Relaxed structures: Ti2Pd2Sn

Films of Ti2Pd2Sn were cut with (0001) or (10-11) faces. Each has the bulk's composition, and bare surfaces. Indices refer to the conventional cell of the ordered crystal (R-3m). The in-plane lattice was held at the bulk's, and all atoms relaxed.

Ti2Pd2Sn (R-3m), spin-polarized, relaxed in PBEsol:
{"group": "R-3m", "cell": {"a": 4.442, "c": 14.215}, "sites": [["Pd", "6c", 0, 0, 0.4061], ["Sn", "3a", 0, 0, 0], ["Ti", "6c", 0, 0, 0.2078]]}

The (0001) surface of Ti2Pd2Sn (R-3m), 9.5 Å film, spin-polarized, relaxed in r2SCAN:
10
Lattice="4.4925 0 0 -2.2463 3.8906 0 0 0 21.3076" pbc="T T F"
Ti 0 0 6.737
Pd 0 2.594 7.08
Sn 2.246 1.297 8.23
Pd 0 0 9.305
Ti 0 2.594 10.05
Ti 2.246 1.297 11.258
Pd 0 0 12.003
Sn 0 2.594 13.078
Pd 2.246 1.297 14.227
Ti 0 0 14.57

The (0001) surface of Ti2Pd2Sn (R-3m), 9.5 Å film, spin-polarized, relaxed in PBEsol:
10
Lattice="4.442 0 0 -2.221 3.8469 0 0 0 21.3076" pbc="T T F"
Ti 0 0 6.76
Pd 0 2.565 7.092
Sn 2.221 1.282 8.241
Pd 0 0 9.343
Ti 0 2.565 10.007
Ti 2.221 1.282 11.3
Pd 0 0 11.964
Sn 0 2.565 13.067
Pd 2.221 1.282 14.215
Ti 0 0 14.547

The (10-11) surface of Ti2Pd2Sn (R-3m), 11.1 Å film, spin-polarized, relaxed in r2SCAN:
15
Lattice="4.4925 0 0 -2.2463 4.9318 0 0 0 23.4426" pbc="T T F"
Pd 2.246 3.031 6.707
Ti 0 1.127 7.256
Sn 0 4.064 7.757
Ti 2.246 1.803 8.842
Pd 2.246 4.613 9.513
Pd 0 2.369 10.096
Ti 2.246 0.013 10.994
Sn 2.246 2.913 11.721
Ti 0 0.88 12.448
Pd 0 3.456 13.346
Pd 2.246 1.212 13.929
Ti 2.246 4.022 14.601
Sn 0 1.761 15.686
Ti 0 4.698 16.187
Pd 2.246 2.794 16.735

The (10-11) surface of Ti2Pd2Sn (R-3m), 11.1 Å film, spin-polarized, relaxed in PBEsol:
15
Lattice="4.442 0 0 -2.221 4.9088 0 0 0 23.4426" pbc="T T F"
Pd 2.221 2.902 6.723
Ti 0 1.071 7.286
Sn 0 4.027 7.806
Ti 2.221 1.83 8.854
Pd 2.221 4.601 9.552
Pd 0 2.311 10.151
Ti 0 4.904 10.97
Sn 2.221 2.899 11.721
Ti 0 0.894 12.472
Pd 0 3.487 13.292
Pd 2.221 1.197 13.89
Ti 2.221 3.968 14.589
Sn 0 1.771 15.637
Ti 0 4.727 16.157
Pd 2.221 2.896 16.72
